Relaxed structures: BaSrHf2O6

In BaSrHf2O6 at 12 GPa, every Ba atom was replaced by Ca, Sn or Pb. Each began in the structure of BaSrHf2O6, and the atoms and the lattice relaxed at 12 GPa within its symmetry.

BaSrHf2O6 (P4/mmm), at 12 GPa, relaxed in LDA (GPAW):
{"group": "P4/mmm", "cell": {"a": 4.022, "c": 8.042}, "sites": [["Ba", "1c", 0.5, 0.5, 0], ["Hf", "2g", 0, 0, 0.2529], ["O", "1a", 0, 0, 0], ["O", "1b", 0, 0, 0.5], ["O", "4i", 0, 0.5, 0.2572], ["Sr", "1d", 0.5, 0.5, 0.5]]}

CaSrHf2O6 (P4/mmm), at 12 GPa, relaxed in LDA (GPAW):
{"group": "P4/mmm", "cell": {"a": 3.979, "c": 7.958}, "sites": [["Ca", "1c", 0.5, 0.5, 0], ["Hf", "2g", 0, 0, 0.2482], ["O", "1a", 0, 0, 0], ["O", "1b", 0, 0, 0.5], ["O", "4i", 0, 0.5, 0.2458], ["Sr", "1d", 0.5, 0.5, 0.5]]}

SnSrHf2O6 (P4/mmm), at 12 GPa, relaxed in LDA (GPAW):
{"group": "P4/mmm", "cell": {"a": 3.995, "c": 7.996}, "sites": [["Hf", "2g", 0, 0, 0.2502], ["O", "1a", 0, 0, 0], ["O", "1b", 0, 0, 0.5], ["O", "4i", 0, 0.5, 0.256], ["Sn", "1c", 0.5, 0.5, 0], ["Sr", "1d", 0.5, 0.5, 0.5]]}

PbSrHf2O6 (P4/mmm), at 12 GPa, relaxed in LDA (GPAW):
{"group": "P4/mmm", "cell": {"a": 4.0, "c": 8.005}, "sites": [["Hf", "2g", 0, 0, 0.2508], ["O", "1a", 0, 0, 0], ["O", "1b", 0, 0, 0.5], ["O", "4i", 0, 0.5, 0.2568], ["Pb", "1c", 0.5, 0.5, 0], ["Sr", "1d", 0.5, 0.5, 0.5]]}
